Relaxed structures: Sr2SnZrO6

Hydrostatic pressure was applied to Sr2SnZrO6. The atoms and the lattice relaxed at each pressure.

Sr2SnZrO6 (Pmm2), at 4 GPa, relaxed in PBEsol (VASP):
{"group": "Pmm2", "cell": {"a": 4.075, "b": 8.093, "c": 4.081}, "sites": [["O", "1a", 0, 0, 0.4312], ["O", "1b", 0, 0.5, 0.4257], ["O", "1c", 0.5, 0, 0.9504], ["O", "1d", 0.5, 0.5, 0.9299], ["O", "2g", 0, 0.2527, 0.9295], ["Sn", "1b", 0, 0.5, 0.9244], ["Sr", "2h", 0.5, 0.254, 0.4163], ["Zr", "1a", 0, 0, 0.9267]]}

Sr2SnZrO6 (Pmm2), at 8 GPa, relaxed in PBEsol (VASP):
{"group": "Pmm2", "cell": {"a": 4.044, "b": 8.037, "c": 4.052}, "sites": [["O", "1a", 0, 0, 0.4313], ["O", "1b", 0, 0.5, 0.4248], ["O", "1c", 0.5, 0, 0.9542], ["O", "1d", 0.5, 0.5, 0.9285], ["O", "2g", 0, 0.2527, 0.9274], ["Sn", "1b", 0, 0.5, 0.9238], ["Sr", "2h", 0.5, 0.2538, 0.4179], ["Zr", "1a", 0, 0, 0.9267]]}

Sr2SnZrO6 (Pmm2), at 12 GPa, relaxed in PBEsol (VASP):
{"group": "Pmm2", "cell": {"a": 4.014, "b": 7.987, "c": 4.027}, "sites": [["O", "1a", 0, 0, 0.4318], ["O", "1b", 0, 0.5, 0.4234], ["O", "1c", 0.5, 0, 0.9626], ["O", "1d", 0.5, 0.5, 0.9277], ["O", "2g", 0, 0.2526, 0.9253], ["Sn", "1b", 0, 0.5, 0.9226], ["Sr", "2h", 0.5, 0.2537, 0.4175], ["Zr", "1a", 0, 0, 0.9264]]}
